Computed properties of W4VB6 (Cmmm)

This crystal was modelled from Ta4VB6 (Cmmm) by replacing Ta by W.

We optimised the atoms and lattice with plane-wave r2SCAN in VASP, keeping the symmetry. For comparison we relaxed it with PBEsol (GPAW), the machine-learned potential PET-MAD-S 1.6 and SOGGA11 (VASP).

Computing times, on virtual CPUs of a shared Intel Xeon server
Method | k-points | One run
r2SCAN (VASP) | 10×10×3 | not given
r2SCAN (GPAW) | 10×10×3 | 11 min on 8 CPUs
PBEsol (GPAW) | 10×10×3 | 2.9 min on 8 CPUs
SOGGA11 (VASP) | 10×10×3 | not given
LAK (VASP) | 10×10×3 | not given
PET-MAD-S 1.6 | n/a | under 1 s on 1 CPU
One run is the wall time to compute the 11-atom cell from scratch, at fixed geometry with those k-points, plus any analysis of its bands, orbitals and charges, which differs between methods.

SOGGA11 is a GGA of the Minnesota family, which keeps the gradient expansion to second order and was otherwise fitted to molecules. The density of states is a broadened average over interpolated bands, and can be 20% or more from the value at the Fermi level itself.

Formation energy (eV/atom): r2SCAN gives −0.458, PBEsol gives −0.509, PET-MAD-S 1.6 gives −0.493, SOGGA11 gives −0.379
Volume per atom (Å³): r2SCAN gives 9.70, PBEsol gives 9.61, PET-MAD-S 1.6 gives 9.67, SOGGA11 gives 9.94
Bulk modulus (GPa): PET-MAD-S 1.6 gives 264
Density of states within 0.4 eV of E_F (states/eV per atom): r2SCAN gives 0.36, PBEsol gives 0.38, SOGGA11 gives 0.41

It has no band gap in r2SCAN, and the states at the Fermi level are mainly W d and V d.

At 0 K, PET-MAD-S 1.6 finds no imaginary vibration in a supercell of 44 atoms.

data_W4VB6
_symmetry_space_group_name_H-M 'Cmmm'
_symmetry_Int_Tables_number 65
_cell_length_a 3.063
_cell_length_b 22.245
_cell_length_c 3.131
_cell_angle_alpha 90
_cell_angle_beta 90
_cell_angle_gamma 90
loop_
_atom_site_label
_atom_site_fract_x
_atom_site_fract_y
_atom_site_fract_z
B1 0 0.2732 0
B2 0 0.0806 0.5
B3 0 0.4614 0.5
V1 0 0 0
W1 0 0.3861 0
W2 0 0.1945 0.5